Relaxed structures: RuTe2

In RuTe2, one Te atom in 16 was replaced by I or Bi. All runs used one cell of 24 atoms, in which the atoms and the lattice relaxed.

I substituting for Te in RuTe2 (Pa-3), 1 in 16, relaxed in r2SCAN (VASP):
{"group": "R3", "cell": {"a": 9.103, "c": 22.397}, "sites": [["I", "3a", 0, 0, 0.1838], ["Ru", "3a", 0, 0, 0.5003], ["Ru", "3a", 0, 0, 0], ["Ru", "9b", 0.0022, 0.5011, 0.9999], ["Ru", "9b", 0.0045, 0.5028, 0.4997], ["Te", "3a", 0, 0, 0.3192], ["Te", "3a", 0, 0, 0.6852], ["Te", "3a", 0, 0, 0.8134], ["Te", "9b", 0.004, 0.7529, 0.9381], ["Te", "9b", 0.0043, 0.7527, 0.4381], ["Te", "9b", 0.0848, 0.4138, 0.7283], ["Te", "9b", 0.0855, 0.4155, 0.2287]]}

I substituting for Te in RuTe2 (Pa-3), 1 in 16, relaxed in PBE (Quantum ESPRESSO):
{"group": "R3", "cell": {"a": 9.164, "c": 22.551}, "sites": [["I", "3a", 0, 0, 0.1838], ["Ru", "3a", 0, 0, 0.5002], ["Ru", "3a", 0, 0, 0], ["Ru", "9b", 0.0018, 0.5009, 0.9998], ["Ru", "9b", 0.0031, 0.5019, 0.4997], ["Te", "3a", 0, 0, 0.3195], ["Te", "3a", 0, 0, 0.6848], ["Te", "3a", 0, 0, 0.8138], ["Te", "9b", 0.005, 0.7533, 0.9382], ["Te", "9b", 0.0052, 0.7531, 0.4382], ["Te", "9b", 0.0855, 0.4135, 0.7281], ["Te", "9b", 0.0861, 0.4152, 0.2286]]}

Bi substituting for Te in RuTe2 (Pa-3), 1 in 16, relaxed in r2SCAN (VASP):
{"group": "R3", "cell": {"a": 9.14, "c": 22.313}, "sites": [["Bi", "3a", 0, 0, 0.1846], ["Ru", "3a", 0, 0, 0.0007], ["Ru", "3a", 0, 0, 0.5002], ["Ru", "9b", 0.0076, 0.5039, 0.4996], ["Ru", "9b", 0.1671, 0.8324, 0.3336], ["Te", "3a", 0, 0, 0.3137], ["Te", "3a", 0, 0, 0.6859], ["Te", "3a", 0, 0, 0.813], ["Te", "9b", 0.002, 0.7515, 0.938], ["Te", "9b", 0.0031, 0.7516, 0.4378], ["Te", "9b", 0.0839, 0.4142, 0.7292], ["Te", "9b", 0.0841, 0.4149, 0.229]]}

Bi substituting for Te in RuTe2 (Pa-3), 1 in 16, relaxed in PBE (Quantum ESPRESSO):
{"group": "R3", "cell": {"a": 9.206, "c": 22.461}, "sites": [["Bi", "3a", 0, 0, 0.1842], ["Ru", "3a", 0, 0, 0.0008], ["Ru", "3a", 0, 0, 0.5001], ["Ru", "9b", 0.0069, 0.5035, 0.4997], ["Ru", "9b", 0.167, 0.8324, 0.3336], ["Te", "3a", 0, 0, 0.3141], ["Te", "3a", 0, 0, 0.6854], ["Te", "3a", 0, 0, 0.8133], ["Te", "9b", 0.003, 0.752, 0.9381], ["Te", "9b", 0.004, 0.752, 0.438], ["Te", "9b", 0.0844, 0.4138, 0.7291], ["Te", "9b", 0.0847, 0.4144, 0.2289]]}
